Relaxed structures: Mg3SeTe2

In Mg3SeTe2, one Mg atom in 18 (site 1 of 3) was replaced by Ca or Ag. All runs used one cell of 36 atoms, in which the atoms and the lattice relaxed.

Mg3SeTe2 (Cc), relaxed in PBEsol:
{"group": "Cc", "cell": {"a": 7.673, "b": 13.307, "c": 7.661, "beta": 109.32}, "sites": [["Mg", "4a", 0, 0.0735, 0.0008], ["Mg", "4a", 0.4699, 0.0839, 0.4778], ["Mg", "4a", 0.4944, 0.2609, 0.9783], ["Se", "4a", 0.1131, 0.0798, 0.3601], ["Te", "4a", 0.1124, 0.246, 0.8617], ["Te", "4a", 0.115, 0.4156, 0.3615]]}

Mg3SeTe2 (Cc), relaxed in r2SCAN:
{"group": "Cc", "cell": {"a": 7.701, "b": 13.351, "c": 7.689, "beta": 109.35}, "sites": [["Mg", "4a", 0.0001, 0.0736, 0.0007], ["Mg", "4a", 0.4698, 0.0839, 0.4779], ["Mg", "4a", 0.4945, 0.2609, 0.9783], ["Se", "4a", 0.1132, 0.0799, 0.3603], ["Te", "4a", 0.1126, 0.2461, 0.8615], ["Te", "4a", 0.1148, 0.4157, 0.3615]]}

Mg3SeTe2 (Cc), relaxed in PBE0:
{"group": "Cc", "cell": {"a": 7.7, "b": 13.349, "c": 7.688, "beta": 109.35}, "sites": [["Mg", "4a", 0.47, 0.0839, 0.478], ["Mg", "4a", 0.4944, 0.2608, 0.9785], ["Mg", "4a", 0.4999, 0.4263, 0.5004], ["Se", "4a", 0.1131, 0.0799, 0.3603], ["Te", "4a", 0.1126, 0.2462, 0.8616], ["Te", "4a", 0.1148, 0.4157, 0.3615]]}

Ca substituting for Mg (site 1 of 3) in Mg3SeTe2 (Cc), 1 in 18, relaxed in HSE06:
36
Lattice="1.2879 -6.7121 7.3296 1.3123 6.6922 7.3069 -10.2944 -0.031 7.3228" pbc="T T T"
Mg -1.271 -0.991 3.674
Se -2.489 1.066 4.712
Mg 1.261 -5.731 7.318
Mg -2.541 0.982 7.321
Mg -2.547 -3.219 7.459
Mg -6.251 -1.143 7.467
Mg 1.284 3.486 7.51
Se -3.784 -1.097 8.286
Te -7.703 1.079 8.285
Te -3.775 3.317 8.257
Te 0.064 -3.43 8.37
Te 0.065 1.117 8.359
Se 0.084 5.62 8.355
Mg -3.832 -1.032 10.888
Mg -3.83 3.229 11.029
Mg -7.571 1.087 11.058
Mg 0.194 1.108 11.142
Mg -3.658 -5.587 11.209
Mg -7.741 -3.505 11.201
Mg -0.004 -3.508 11.164
Se -5.073 1.073 11.722
Te -5.075 -3.297 12.016
Te -1.236 -1.134 11.993
Te -8.943 3.329 12.047
Te -1.202 3.387 11.975
Te -5.074 5.549 11.981
Te -8.953 -1.137 12.053
Ca -5.133 0.892 14.551
Mg -5.169 -3.292 14.814
Mg -1.056 -1.13 14.789
Mg -8.861 -1.198 14.85
Te -2.357 1.126 15.74
Te -6.393 3.376 15.737
Se -6.458 -1.272 15.783
Mg -6.441 -1.075 18.374
Se -7.65 1.03 19.333

Ca substituting for Mg (site 1 of 3) in Mg3SeTe2 (Cc), 1 in 18, relaxed in PBEsol:
36
Lattice="1.282 -6.6862 7.3072 1.3084 6.6597 7.2782 -10.2487 -0.036 7.2961" pbc="T T T"
Mg -1.263 -0.985 3.659
Se -2.478 1.059 4.696
Mg 1.252 -5.713 7.291
Mg -2.528 0.972 7.292
Mg -2.54 -3.212 7.434
Mg -6.223 -1.156 7.442
Mg 1.288 3.466 7.486
Te -3.755 3.299 8.222
Te 0.063 -3.423 8.346
Se -3.766 -1.095 8.256
Te -7.672 1.062 8.252
Te 0.064 1.109 8.328
Se 0.087 5.591 8.325
Mg -3.813 -1.028 10.845
Mg -7.539 1.078 11.016
Mg -3.808 3.213 10.985
Mg -0.005 -3.496 11.131
Mg 0.195 1.099 11.102
Mg -3.645 -5.562 11.179
Mg -7.703 -3.501 11.161
Se -5.05 1.068 11.68
Te -1.192 3.372 11.931
Te -5.051 5.521 11.938
Te -5.05 -3.277 11.98
Te -8.912 -1.14 12.011
Te -1.234 -1.13 11.956
Te -8.902 3.311 12.004
Ca -5.108 0.858 14.479
Mg -1.052 -1.125 14.742
Mg -5.148 -3.285 14.769
Mg -8.82 -1.203 14.799
Se -6.424 -1.266 15.731
Te -2.369 1.118 15.687
Te -6.346 3.321 15.674
Mg -6.41 -1.076 18.31
Se -7.615 1.017 19.265

Ca substituting for Mg (site 1 of 3) in Mg3SeTe2 (Cc), 1 in 18, relaxed in r2SCAN:
36
Lattice="1.2869 -6.7117 7.3312 1.3111 6.6875 7.3046 -10.2937 -0.033 7.3239" pbc="T T T"
Mg -1.271 -0.989 3.673
Se -2.49 1.064 4.711
Mg 1.26 -5.733 7.318
Mg -2.543 0.977 7.319
Mg -2.551 -3.22 7.461
Mg -6.25 -1.15 7.47
Mg 1.283 3.482 7.51
Se -3.784 -1.098 8.287
Te -7.703 1.074 8.286
Te -3.775 3.312 8.257
Te 0.062 -3.433 8.371
Te 0.062 1.113 8.358
Se 0.083 5.615 8.353
Mg -3.832 -1.031 10.886
Mg -3.83 3.226 11.03
Mg -7.57 1.086 11.06
Mg 0.194 1.105 11.142
Mg -3.659 -5.585 11.212
Mg -7.741 -3.51 11.201
Mg -0.007 -3.511 11.166
Se -5.073 1.072 11.72
Te -5.075 -3.294 12.019
Te -1.238 -1.135 11.995
Te -8.944 3.328 12.047
Te -1.202 3.385 11.975
Te -5.075 5.546 11.981
Te -8.952 -1.139 12.054
Ca -5.135 0.877 14.543
Mg -5.171 -3.294 14.818
Mg -1.057 -1.134 14.791
Mg -8.86 -1.203 14.852
Te -2.367 1.121 15.739
Te -6.389 3.358 15.733
Se -6.459 -1.276 15.786
Mg -6.442 -1.076 18.374
Se -7.652 1.025 19.334

Ca substituting for Mg (site 1 of 3) in Mg3SeTe2 (Cc), 1 in 18, relaxed in PBE0:
36
Lattice="1.2873 -6.7105 7.3283 1.3119 6.69 7.3051 -10.2923 -0.0314 7.3216" pbc="T T T"
Mg -1.271 -0.991 3.673
Se -2.489 1.065 4.711
Mg 1.26 -5.73 7.316
Mg -2.541 0.981 7.32
Mg -2.547 -3.219 7.457
Mg -6.25 -1.144 7.466
Mg 1.283 3.485 7.509
Se -3.783 -1.097 8.284
Te -7.702 1.078 8.284
Te -3.775 3.316 8.255
Te 0.064 -3.43 8.369
Te 0.064 1.116 8.357
Se 0.084 5.618 8.353
Mg -3.831 -1.032 10.885
Mg -3.829 3.228 11.026
Mg -7.57 1.087 11.056
Mg 0.194 1.107 11.139
Mg -3.658 -5.585 11.208
Mg -7.739 -3.505 11.199
Mg -0.005 -3.508 11.162
Se -5.073 1.073 11.719
Te -5.074 -3.295 12.014
Te -1.237 -1.134 11.991
Te -8.942 3.328 12.045
Te -1.202 3.386 11.973
Te -5.073 5.548 11.979
Te -8.952 -1.137 12.051
Ca -5.132 0.89 14.547
Mg -5.169 -3.292 14.811
Mg -8.859 -1.199 14.848
Mg -1.056 -1.131 14.786
Te -2.358 1.125 15.737
Te -6.392 3.373 15.734
Se -6.457 -1.273 15.78
Mg -6.44 -1.076 18.371
Se -7.649 1.029 19.329

Ag substituting for Mg (site 1 of 3) in Mg3SeTe2 (Cc), 1 in 18, spin-polarized, relaxed in HSE06:
36
Lattice="1.2528 -6.6694 7.2988 1.3539 6.6906 7.3004 -10.1834 -0.0772 7.28" pbc="T T T"
Mg -1.278 -1.009 3.618
Se -2.466 1.055 4.659
Mg 1.236 -5.722 7.289
Mg -2.495 1.015 7.275
Mg -2.559 -3.15 7.406
Mg -6.126 -1.138 7.404
Mg 1.355 3.44 7.449
Te 0.043 -3.418 8.324
Se -3.715 -1.035 8.301
Te -7.602 1.036 8.287
Te 0.107 1.114 8.309
Te -3.72 3.302 8.294
Se 0.102 5.583 8.301
Mg -3.807 -0.985 10.923
Mg -3.671 -5.568 11.141
Mg 0.003 -3.481 11.114
Mg -7.42 1.023 11.075
Mg 0.226 1.12 11.095
Mg -3.791 3.15 11.074
Mg -7.618 -3.589 11.169
Te -8.863 -1.216 11.926
Se -5.004 1.052 11.888
Te -1.151 3.39 11.937
Te -4.975 5.526 11.936
Te -5.001 -3.291 11.997
Te -1.199 -1.109 11.955
Te -8.795 3.292 11.963
Ag -5.043 0.912 14.564
Mg -8.713 -1.238 14.73
Mg -1.121 -1.096 14.732
Mg -5.124 -3.236 14.779
Te -2.49 1.244 15.644
Se -6.336 -1.163 15.651
Te -6.114 3.264 15.67
Mg -6.34 -1.074 18.22
Se -7.528 0.991 19.264

Ag substituting for Mg (site 1 of 3) in Mg3SeTe2 (Cc), 1 in 18, spin-polarized, relaxed in PBEsol:
36
Lattice="1.2573 -6.6358 7.2675 1.3276 6.6458 7.2642 -10.1579 -0.0561 7.257" pbc="T T T"
Mg -1.274 -0.994 3.598
Se -2.466 1.049 4.642
Mg -2.509 0.998 7.243
Mg 1.248 -5.693 7.255
Mg -2.562 -3.147 7.387
Mg -6.135 -1.144 7.391
Te 0.051 -3.401 8.287
Se -3.723 -1.036 8.275
Te -7.579 1.06 8.266
Te 0.084 1.106 8.27
Te -3.723 3.277 8.269
Se 0.086 5.551 8.262
Mg -3.806 -0.978 10.88
Mg -7.393 1.039 11.048
Mg 0.212 1.107 11.047
Mg -3.796 3.131 11.042
Mg -3.651 -5.536 11.071
Mg -7.608 -3.548 11.093
Mg 0.003 -3.468 11.067
Te -4.995 -3.272 11.935
Te -8.844 -1.185 11.881
Te -1.208 -1.114 11.903
Se -4.989 1.044 11.897
Te -8.78 3.298 11.91
Te -1.16 3.37 11.887
Te -4.984 5.498 11.89
Ag -5.042 0.932 14.515
Mg -5.103 -3.189 14.704
Mg -8.694 -1.2 14.667
Mg -1.121 -1.092 14.675
Mg -8.816 3.369 14.675
Se -6.308 -1.105 15.572
Te -2.504 1.2 15.556
Te -6.146 3.225 15.582
Mg -6.327 -1.043 18.139
Se -7.524 0.998 19.185

Ag substituting for Mg (site 1 of 3) in Mg3SeTe2 (Cc), 1 in 18, spin-polarized, relaxed in r2SCAN:
36
Lattice="1.2612 -6.6702 7.298 1.343 6.6771 7.2899 -10.1951 -0.0677 7.2783" pbc="T T T"
Mg -1.279 -1.005 3.617
Se -2.471 1.053 4.659
Mg 1.247 -5.722 7.286
Mg -2.507 1.002 7.272
Mg -2.565 -3.156 7.409
Mg -6.142 -1.145 7.409
Mg 1.345 3.437 7.444
Te 0.046 -3.42 8.318
Se -3.728 -1.043 8.299
Te -7.609 1.046 8.284
Te 0.097 1.108 8.302
Te -3.731 3.292 8.288
Se 0.095 5.576 8.293
Mg -3.816 -0.988 10.918
Mg -3.663 -5.567 11.131
Mg 0.003 -3.488 11.109
Mg -7.428 1.033 11.075
Mg 0.221 1.109 11.089
Mg -3.802 3.146 11.07
Mg -7.63 -3.583 11.15
Te -8.872 -1.207 11.921
Te -1.206 -1.119 11.947
Se -5.012 1.05 11.89
Te -1.16 3.38 11.927
Te -4.991 5.52 11.928
Te -5.01 -3.294 11.984
Te -8.814 3.298 11.953
Ag -5.044 0.92 14.56
Mg -8.721 -1.226 14.723
Mg -1.114 -1.111 14.726
Mg -5.123 -3.227 14.764
Se -6.34 -1.155 15.64
Te -2.481 1.212 15.628
Te -6.154 3.253 15.648
Mg -6.347 -1.069 18.21
Se -7.544 0.989 19.251

Ag substituting for Mg (site 1 of 3) in Mg3SeTe2 (Cc), 1 in 18, spin-polarized, relaxed in PBE0:
36
Lattice="1.2484 -6.6658 7.2952 1.3563 6.6918 7.2999 -10.1794 -0.0807 7.2786" pbc="T T T"
Mg -1.278 -1.009 3.616
Se -2.465 1.054 4.657
Mg 1.233 -5.719 7.287
Mg -2.493 1.018 7.273
Mg -2.561 -3.148 7.404
Mg -6.121 -1.139 7.402
Te 0.039 -3.416 8.322
Se -3.713 -1.031 8.299
Te -7.597 1.033 8.284
Te 0.108 1.118 8.308
Te -3.717 3.304 8.293
Se 0.105 5.583 8.299
Mg -3.807 -0.985 10.919
Mg -3.675 -5.566 11.139
Mg -0.001 -3.478 11.111
Mg -7.418 1.021 11.072
Mg 0.226 1.122 11.094
Mg -3.788 3.149 11.072
Mg -7.615 -3.592 11.166
Te -8.859 -1.219 11.922
Se -5.002 1.053 11.884
Te -1.15 3.393 11.934
Te -4.97 5.525 11.934
Te -5 -3.289 11.996
Te -1.2 -1.106 11.953
Te -8.789 3.29 11.961
Ag -5.043 0.905 14.556
Mg -8.715 -1.24 14.725
Mg -1.123 -1.09 14.73
Mg -8.821 3.36 14.726
Mg -5.126 -3.233 14.776
Se -6.339 -1.162 15.646
Te -2.498 1.252 15.641
Te -6.099 3.258 15.666
Mg -6.34 -1.072 18.213
Se -7.525 0.992 19.26
